Relaxed structures: In2GaPAs2

In In2GaPAs2, one In atom in 10 (next to 4 As) was replaced by Ti, Zn or Cd. All runs used one cell of 30 atoms, in which the atoms and the lattice relaxed.

In2GaPAs2 (Imm2), relaxed in PBE (VASP):
{"group": "Imm2", "cell": {"a": 4.184, "b": 4.219, "c": 18.065}, "sites": [["As", "2b", 0, 0.5, 0.0727], ["As", "2b", 0, 0.5, 0.7516], ["Ga", "2a", 0, 0, 0.9964], ["In", "2a", 0, 0, 0.3415], ["In", "2a", 0, 0, 0.6632], ["P", "2b", 0, 0.5, 0.4246]]}

Ti substituting for In (next to 4 As) in In2GaPAs2 (Imm2), 1 in 10, spin-polarized, relaxed in PBE (VASP):
30
Lattice="-4.1887 -8.3156 0 8.3752 -4.1566 0 -2.0932 6.2361 9.0576" pbc="T T T"
As 2.088 -8.455 1.343
As -2.095 -8.315 1.328
As 2.1 -4.203 1.331
As -2.101 -4.112 1.331
As 6.286 -4.017 1.343
In 2.07 -6.312 2.955
In -2.166 -6.216 2.951
In 2.165 -2.099 2.951
Ti 6.281 -2.078 2.96
In -2.071 -2.004 2.955
As 4.187 -6.236 4.55
As 4.33 -2.082 4.53
As -0.142 2.083 4.53
As -0.05 -6.245 4.552
As 0.049 -2.07 4.552
In -4.198 -4.154 6.181
In 0 -4.158 6.172
In 4.197 -4.161 6.181
In 0.002 0.006 6.185
In 4.185 -0.006 6.185
P -2.102 -4.166 7.682
P 2.101 -4.149 7.682
P -2.089 -0.005 7.706
P 2.094 0 7.698
P -2.099 4.162 7.706
Ga 2.099 -6.226 8.989
Ga -2.1 -2.089 8.989
Ga 2.089 -2.078 8.992
Ga -2.094 2.079 9.006
Ga 2.099 2.078 8.992

Zn substituting for In (next to 4 As) in In2GaPAs2 (Imm2), 1 in 10, relaxed in PBE (VASP):
30
Lattice="-4.1938 -8.3366 0 8.3647 -4.1568 0 -2.0854 6.2467 8.9439" pbc="T T T"
As -2.101 -8.334 1.316
As -2.106 -4.161 1.313
As 2.097 -4.171 1.313
As 2.081 -8.454 1.374
As 6.274 -4.035 1.374
In 2.079 -6.297 2.892
Zn 6.275 -2.076 2.892
In -2.088 -2.035 2.892
In -2.154 -6.246 2.95
In 2.144 -2.086 2.95
As 4.329 -2.084 4.419
As -0.144 2.089 4.419
As -0.017 -6.258 4.504
As 4.178 -6.244 4.501
As 0.008 -2.074 4.504
In -4.197 -4.207 6.079
In -0.005 -4.166 6.108
In 4.188 -4.125 6.079
In 0 0.046 6.082
In 4.184 -0.042 6.082
P -2.108 -4.173 7.596
P 2.099 -4.159 7.596
P -2.087 -0.006 7.604
P 2.092 0.002 7.596
P -2.093 4.167 7.604
Ga 2.062 -6.239 8.902
Ga -2.071 -2.093 8.902
Ga 2.055 -2.079 8.896
Ga -2.09 2.081 8.882
Ga 2.13 2.084 8.896

Cd substituting for In (next to 4 As) in In2GaPAs2 (Imm2), 1 in 10, spin-polarized, relaxed in PBE (VASP):
30
Lattice="-4.2019 -8.359 0 8.4047 -4.1799 0 -2.1014 6.2694 9.0173" pbc="T T T"
As -2.101 -8.359 1.32
As 2.102 -8.38 1.307
As -2.104 -4.193 1.32
As 2.105 -4.166 1.32
As 6.303 -4.159 1.307
In 2.114 -6.289 2.916
In -2.114 -2.07 2.916
Cd 6.304 -2.09 2.943
In -2.11 -6.276 2.97
In 2.111 -2.083 2.97
As 0.021 -6.272 4.539
As 4.203 -6.27 4.544
As -0.021 -2.087 4.539
As 4.22 -2.085 4.543
As -0.018 2.085 4.543
In -4.18 -4.2 6.147
In 4.18 -4.159 6.147
In 0 -4.18 6.156
In 0.005 0.014 6.153
In 4.197 -0.014 6.153
P -2.111 0.008 7.647
P -2.092 4.172 7.647
P -2.096 -4.171 7.669
P 2.096 -4.189 7.669
P 2.101 0 7.659
Ga -2.101 2.09 8.947
Ga 2.088 -6.288 8.954
Ga -2.088 -2.071 8.954
Ga 2.088 -2.087 8.951
Ga 2.115 2.087 8.951
